Relaxed structures: NpPd3

Films of NpPd3 with (0001) faces were cut to different thicknesses. Each has the bulk's composition, and bare surfaces. The in-plane lattice was held at the bulk's, and all atoms relaxed.

NpPd3 (P63/mmc), spin-polarized, relaxed in PBEsol:
{"group": "P6_3/mmc", "cell": {"a": 5.749, "c": 9.446}, "sites": [["Np", "2a", 0, 0, 0], ["Np", "2c", "1/3", "2/3", 0.25], ["Pd", "6g", 0, 0.5, 0], ["Pd", "6h", 0.1724, 0.3447, 0.75]]}

The (0001) surface of NpPd3 (P63/mmc), 7.1 Å film, spin-polarized, relaxed in PBEsol:
12
Lattice="5.7491 0 0 -2.8745 4.9789 0 0 0 17.723" pbc="T T F"
Np 2.875 1.66 6.383
Pd 0 1.648 6.599
Pd -1.447 4.155 6.599
Pd 1.447 4.155 6.599
Np 0 0 8.862
Pd 2.875 0 8.862
Pd -1.437 2.489 8.862
Pd 1.437 2.489 8.862
Pd 1.427 0.824 11.124
Pd 4.322 0.824 11.124
Pd 2.875 3.331 11.124
Np 0 3.319 11.34

The (0001) surface of NpPd3 (P63/mmc), 16.5 Å film, spin-polarized, relaxed in PBEsol:
28
Lattice="5.7491 0 0 -2.8745 4.9789 0 0 0 27.169" pbc="T T F"
Np 2.875 1.66 6.383
Pd 0 1.645 6.602
Pd -1.45 4.156 6.602
Pd 1.45 4.156 6.602
Np 0 0 8.883
Pd 2.875 0.013 8.856
Pd 1.448 2.483 8.856
Pd 4.301 2.483 8.856
Pd 1.485 0.857 11.219
Pd 4.264 0.857 11.219
Np 0 3.319 11.221
Pd 2.875 3.264 11.219
Np 0 0 13.585
Pd 2.875 0 13.585
Pd -1.437 2.489 13.585
Pd 1.437 2.489 13.585
Pd 0 1.715 15.95
Np 2.875 1.66 15.948
Pd -1.389 4.121 15.95
Pd 1.389 4.121 15.95
Np 0 0 18.286
Pd -1.426 2.496 18.313
Pd 1.426 2.496 18.313
Pd 0 4.966 18.313
Pd 1.425 0.823 20.567
Pd 4.324 0.823 20.567
Pd 2.875 3.334 20.567
Np 0 3.319 20.786

The (0001) surface of NpPd3 (P63/mmc), 21.3 Å film, spin-polarized, relaxed in PBEsol:
36
Lattice="5.7491 0 0 -2.8745 4.9789 0 0 0 31.8921" pbc="T T F"
Np 2.875 1.66 6.382
Pd 0 1.646 6.602
Pd -1.449 4.156 6.602
Pd 1.449 4.156 6.602
Np 0 0 8.883
Pd 2.875 0.013 8.856
Pd 1.448 2.483 8.856
Pd 4.301 2.483 8.856
Pd 1.485 0.857 11.22
Pd 4.264 0.857 11.22
Np 0 3.319 11.219
Pd 2.875 3.264 11.22
Np 0 0 13.585
Pd 2.875 0 13.584
Pd -1.438 2.489 13.584
Pd 1.438 2.489 13.584
Pd 0 1.717 15.946
Np 2.875 1.66 15.946
Pd -1.388 4.12 15.946
Pd 1.388 4.12 15.946
Np 0 0 18.307
Pd 2.875 0 18.308
Pd -1.438 2.489 18.308
Pd 1.438 2.489 18.308
Pd 1.485 0.857 20.672
Pd 4.264 0.857 20.672
Np 0 3.319 20.673
Pd 2.875 3.264 20.672
Np 0 0 23.009
Pd 2.875 0.013 23.036
Pd 1.448 2.483 23.036
Pd 4.301 2.483 23.036
Pd 0 1.646 25.29
Pd -1.449 4.156 25.29
Pd 1.449 4.156 25.29
Np 2.875 1.66 25.51
